Ba2Ru3O10 (C2/m)

The starting structure is a calculated one from the Open Quantum Materials Database.

Structure relaxed by r2SCAN in the program VASP. Also run on that structure: GAM (VASP). Relaxed separately: PBEsol (VASP) and the machine-learned potential SevenNet-0.

Computing times, on virtual CPUs of a shared Intel Xeon server
Method | k-points | One run
r2SCAN (VASP) | 6×6×5 | not given
r2SCAN (GPAW) | 6×6×5 | 13 min on 8 CPUs
PBEsol (VASP) | 6×6×5 | not given
GAM (VASP) | 6×6×5 | not given
HSE06 (VASP) | 3×3×3 | not given
SevenNet-0 | n/a | under 1 s on 1 CPU
PBEsol+DMFT (w2dynamics) | 6×6×6 | not given
One run is the wall time to compute the 15-atom cell from scratch, at fixed geometry with those k-points, plus any analysis of its bands, orbitals and charges, which differs between methods. DMFT's k-points and times are for primitive cells, which can have fewer atoms, and one run covers its bands and all the iterations of its loop.

GAM is a nonseparable gradient functional of the Minnesota family, made for molecules, including those with transition metals. The density of states is a broadened average over interpolated bands, and can be 20% or more from the value at the Fermi level itself.

The crystal is monoclinic (C2/m). Its primitive cell in extended XYZ format, in Å:
15
Lattice="5.8804 -2.7943 0.0523 5.8804 2.7943 0.0523 -1.5474 0 6.4112" pbc="T T T"
O 0.676 0 3.446
O 9.538 0 3.07
O 1.774 0 0.529
O 8.439 0 5.987
O 3.923 0 3.052
O 6.291 0 3.464
O 4.754 -1.44 5.176
O 5.46 1.44 1.34
O 5.46 -1.44 1.34
O 4.754 1.44 5.176
Ru 0 0 0
Ru 5.107 -1.519 3.258
Ru 5.107 1.519 3.258
Ba 2.502 0 5.414
Ba 7.711 0 1.102

Property | r2SCAN | PBEsol | SevenNet-0 | GAM
Formation energy (eV/atom) | −1.680 | −1.622 | −1.505 | n/a
Volume per atom (Å³) | 14.08 | 13.78 | 14.96 | n/a
Bulk modulus (GPa) | n/a | n/a | 58 | n/a
Density of states within 0.4 eV of E_F (states/eV per atom) | 0.57 | 0.58 | n/a | 0.64

It has no band gap in r2SCAN, and the states at the Fermi level are mainly Ru d and O p. Dynamical mean-field theory (PBEsol+DMFT in w2dynamics; U = 4.8 eV and J = 0.62 eV on Ru d; a static U of 8 eV on O p) describes the paramagnet at 600 K. Such results depend on U and J, and some true Mott insulators stay metals. The paramagnet is a metal whose quasiparticles are damped, so its mass enhancement is rough. It has a mass enhancement of 1.5 and no large unscreened d moment.

At 0 K, SevenNet-0 finds no imaginary vibration at the zone centre.